Crystal record: VNbSi4 (C2/m)

VNbSi4 was derived from VWSi4 (C2/m; itself made from WSi2 by substitution) by replacing W by Nb.

How was it computed?
r2SCAN: meta-GGA DFT (VASP), gave the structure
PBEsol: plane-wave DFT (VASP), relaxed for itself
SevenNet-0: machine-learned potential, relaxed for itself

Computing times, on virtual CPUs of a shared Intel Xeon server
Method | k-points | One run
r2SCAN (VASP) | 13×13×7 | not given
r2SCAN (GPAW) | 13×13×7 | 4.7 min on 8 CPUs
PBEsol (VASP) | 13×13×7 | not given
SCAN (VASP) | 13×13×7 | not given
SevenNet-0 | n/a | under 1 s on 1 CPU
One run is the wall time to compute the 6-atom cell from scratch, at fixed geometry with those k-points, plus any analysis of its bands, orbitals and charges, which differs between methods.

The density of states is a broadened average over interpolated bands, and can be 20% or more from the value at the Fermi level itself. A review of the runs doubts the density of states, as the average over energy may be far from the value at the Fermi level itself, and can even change the other way.

Where are the atoms?
data_VNbSi4
_symmetry_space_group_name_H-M 'C2/m'
_symmetry_Int_Tables_number 12
_cell_length_a 8.593
_cell_length_b 3.207
_cell_length_c 6.398
_cell_angle_alpha 90
_cell_angle_beta 111.72
_cell_angle_gamma 90
loop_
_atom_site_label
_atom_site_fract_x
_atom_site_fract_y
_atom_site_fract_z
Si1 0.3333 0 0.1568
Si2 0.6642 0 0.3191
V1 0 0 0
Nb1 0 0 0.5

What is known of its stability?
At 0 K, SevenNet-0 finds a vibration that is very soft or unstable.

What does the calculation predict?
Method | Formation energy (eV/atom) | Volume per atom (Å³) | Bulk modulus (GPa) | Density of states at E_F (states/eV per atom)
r2SCAN | −0.378 | 13.65 | n/a | 0.33
PBEsol | −0.522 | 13.55 | n/a | 0.35
SevenNet-0 | −0.425 | 13.91 | 176 | n/a

It has no band gap in r2SCAN, and the states at the Fermi level are mainly V d and Nb d.